Relaxed structures: YLuN2

Films of YLuN2 with (110) faces were cut to different thicknesses. Each has the bulk's composition, and bare surfaces. Indices refer to the conventional cell of the ordered crystal (P4/mmm). On the cubic axes of the simpler crystal in which Y and Lu aren't told apart, (110) is of the type {100}. The in-plane lattice was held at the bulk's, and all atoms relaxed.

YLuN2 (P4/mmm), relaxed in LDA (VASP):
{"group": "P4/mmm", "cell": {"a": 3.355, "c": 4.744}, "sites": [["Lu", "1d", 0.5, 0.5, 0.5], ["N", "1b", 0, 0, 0.5], ["N", "1c", 0.5, 0.5, 0], ["Y", "1a", 0, 0, 0]]}

The (110) surface of YLuN2 (P4/mmm), 4.7 Å film, relaxed in LDA (VASP):
8
Lattice="4.7435 0 0 0 4.7447 0 0 0 15.3725" pbc="T T F"
Y 0 2.372 6.502
N 0 0 6.599
Lu 2.372 0 6.594
N 2.372 2.372 6.629
N 2.372 0 8.743
N 0 2.372 8.774
Lu 2.372 2.372 8.778
Y 0 0 8.87

The (110) surface of YLuN2 (P4/mmm), 7.1 Å film, relaxed in LDA (VASP):
12
Lattice="4.7435 0 0 0 4.7447 0 0 0 17.745" pbc="T T F"
Y 0 2.372 6.509
N 0 0 6.561
Lu 2.372 0 6.609
N 2.372 2.372 6.619
Y 0 0 8.872
N 2.372 0 8.872
N 0 2.372 8.872
Lu 2.372 2.372 8.872
Lu 2.372 0 11.136
N 2.372 2.372 11.126
N 0 0 11.184
Y 0 2.372 11.236

The (110) surface of YLuN2 (P4/mmm), 9.5 Å film, relaxed in LDA (VASP):
16
Lattice="4.7435 0 0 0 4.7447 0 0 0 20.1175" pbc="T T F"
Y 0 2.372 6.495
N 0 0 6.562
Lu 2.372 0 6.614
N 2.372 2.372 6.637
N 2.372 0 8.846
N 0 2.372 8.847
Y 0 0 8.881
Lu 2.372 2.372 8.867
Y 0 2.372 11.237
N 0 0 11.27
Lu 2.372 0 11.25
N 2.372 2.372 11.272
N 2.372 0 13.48
Lu 2.372 2.372 13.504
Y 0 0 13.622
N 0 2.372 13.556
